Relaxed structures: Sn

The crystal structure of Sn at 0.5 GPa was changed from Pm-3m to diamond, P21/m or bcc. The composition was held, and the atoms and the lattice relaxed at 0.5 GPa within each structure's symmetry.

Sn (Fd-3m), at 0.5 GPa, relaxed in PBE (Quantum ESPRESSO):
{"group": "Fd-3m", "origin": 2, "cell": {"a": 6.628}, "sites": [["Sn", "8b", 0.125, 0.125, 0.625]]}

Sn (C2/m), at 0.5 GPa, relaxed in PBE (Quantum ESPRESSO) (doubtful):
{"group": "C2/m", "cell": {"a": 4.637, "b": 4.471, "c": 5.417, "beta": 90.01}, "sites": [["Sn", "4i", 0.1828, 0.5, 0.75]]}

Sn (Im-3m), at 0.5 GPa, relaxed in PBE (Quantum ESPRESSO):
{"group": "Im-3m", "cell": {"a": 3.798}, "sites": [["Sn", "2a", 0, 0, 0]]}
